Orthorhombic Na2SnGeTe4 from first principles

Na2SnGeTe4 was derived from Ag2SnGeTe4 (Fmm2) by replacing Ag by Na.

Method
We optimised the atoms and lattice with plane-wave r2SCAN in our DFT code, keeping the symmetry. For comparison we relaxed it with the hybrid HSE06 (our DFT code) and PBEsol (our DFT code).

Computing times, on virtual CPUs of a shared AMD EPYC server
Method | k-points | One run
r2SCAN (our DFT code) | 6×6×6 | 2.5 min on 1 CPU
PBEsol (our DFT code) | 6×6×6 | 86 s on 1 CPU
SCAN+rVV10 (VASP) | 6×6×6 | not given
r2SCAN+D3(BJ) (VASP) | 6×6×6 | not given
HSE06 (our DFT code) | 6×6×6 | 2.7 min on 8 CPUs
One run is the wall time to compute the 8-atom cell from scratch, at fixed geometry with those k-points, plus any analysis of its bands, orbitals and charges, which differs between methods.

Spin-orbit coupling is left out of the properties listed below, though the crystal holds Te.

Structure
The crystal is orthorhombic (Fmm2). Its primitive cell in POSCAR format:
Na2SnGeTe4
1.0
0 5.2542 6.6875
4.2301 0 6.6875
4.2301 5.2542 0
Ge Na Sn Te
1 2 1 4
Direct
0.2426 0.2426 0.7574
0.5009 0.5009 0.9991
0.0009 0.0009 0.4991
0.7724 0.7724 0.2276
0.5505 0.123 0.877
0.123 0.5505 0.4495
0.3693 0.8732 0.6307
0.8732 0.3693 0.1268

Na has 4 Te at 3.07 to 3.08 Å; Sn has 4 Te at 2.94 to 3.13 Å; Ge has 4 Te at 2.58 to 2.65 Å.

Stability
At 0 K, r2SCAN finds no imaginary vibration at the zone centre, though PBEsol finds almost no stiffness against one strain.

Properties
Property | Method and value
Band gap (eV) | r2SCAN gives 0.54, HSE06 gives 0.90, PBEsol gives 0.20
Formation energy (eV/atom) | r2SCAN gives −0.465, HSE06 gives −0.453, PBEsol gives −0.328
Volume per atom (Å³) | r2SCAN gives 37.16, HSE06 gives 37.36, PBEsol gives 36.26
Harmonic-mean electron mass (m_e) | r2SCAN gives 0.270, HSE06 gives 0.265
Highest TO phonon at Γ (cm⁻¹) | r2SCAN gives 223, PBEsol gives 218

In r2SCAN the gap is nearly direct; the valence edge is mainly Te p.